Crystal record: KRhTe2 (P-3m1)

This crystal was derived from NaRhTe2 (P-3m1) by replacing Na by K.

Method
We optimised the atoms and lattice with plane-wave r2SCAN in VASP, keeping the symmetry. We then ran the hybrid HSE06 (VASP) on the result.

Computing times, on virtual CPUs of a shared Intel Xeon server
Method | k-points | One run
r2SCAN (VASP) | 11×11×6 | not given
r2SCAN (GPAW) | 11×11×6 | 3.2 min on 6 CPUs
r2SCAN+rVV10 (VASP) | 11×11×6 | not given
SCAN+rVV10 (VASP) | 11×11×6 | not given
HSE06 (VASP) | 6×6×3 | not given
revM06 (VASP) | 5×5×3 | not given
RPA@r2SCAN (VASP) | n/a | not given
PBEsol+DMFT (w2dynamics) | 12×12×6 | not given
One run is the wall time to compute the 4-atom cell from scratch, at fixed geometry with those k-points, plus any analysis of its bands, orbitals and charges, which differs between methods. Semilocal runs correct the energies, forces and stresses of revM06 (VASP) for a coarse k-mesh, and a single run's time leaves them out. The RPA's time for a cell covers about twenty starts of its program, on the primitive cell and several k-meshes, which count as one run. DMFT's k-points and times are for primitive cells, which can have fewer atoms, and one run covers its bands and all the iterations of its loop.

Spin-orbit coupling is left out of the gap, though the crystal holds Te. A mobility here is the drift mobility that phonons alone allow, with no impurities, defects or alloy disorder; a Hall mobility can be 0.6 to 2 times that. It is from the Boltzmann equation at the r2SCAN geometry, with bands fitted to a separate HSE06 run and spin–orbit coupling added. The phonons and couplings are PBEsol's, as the program for them takes no meta-GGA. The phonons are adjusted to match the speeds of sound and zone-centre vibrations of r2SCAN (VASP), and PBEsol's permittivity is lowered by a rule tuned to measured ones. In tests with r2SCAN the mobility was 0.7 to 1.2 times the highest measured one for the purest crystals (Si, Ge, GaAs and InP). Across 33 crystals this ratio was typically 1.3, as it was with PBEsol, and between 0.8 and 5 in four cases out of five. A change of under about 10% can be numerical.

Structure
The crystal is trigonal (P-3m1). Its primitive cell in extended XYZ format, in Å:
4
Lattice="4.0998 0 0 -2.0499 3.5505 0 0 0 7.7674" pbc="T T T"
K 0 0 0
Rh 0 0 3.884
Te 0 2.367 2.583
Te 2.05 1.183 5.184

Properties
Method | Band gap (eV) | Formation energy (eV/atom) | Volume per atom (Å³) | Electron mobility at 300 K (mean over directions), in cm²/(V s)
r2SCAN | 0.70 | −0.754 | 28.27 | 485
HSE06 | 0.97 | n/a | n/a | n/a

In r2SCAN the gap is indirect; the valence edge is mainly Te p; the conduction edge is mainly Rh d. revM06 typically makes a semiconductor's gap 1.3 eV too wide. The hybrid revM06 in the program VASP disagrees on the band gap, giving 2.18 eV. All-electron PBEsol in the program FLEUR disagrees on the band gap, giving 0.42 eV. Dynamical mean-field theory (PBEsol+DMFT in w2dynamics; U = 4.5 eV and J = 0.67 eV on Rh d; a static U of 2 eV on Te p) describes the paramagnet at 600 K. Such results depend on U and J, and a gap is typically 0.6 eV off. The paramagnet is an insulator, whose states are 18% Rh d just below the gap and 35% just above. It has a gap of about 0.6 eV and no large unscreened d moment.

Stability
At 0 K, r2SCAN finds no imaginary vibration at the zone centre. The RPA's numerical error is about 5 meV per atom in a crystal with a clear gap and 15 in one without, or at times three times that, so it doesn't resolve smaller differences. In RPA@r2SCAN (VASP), at the r2SCAN geometry, this crystal's formation energy from the elements is −0.724 eV/atom.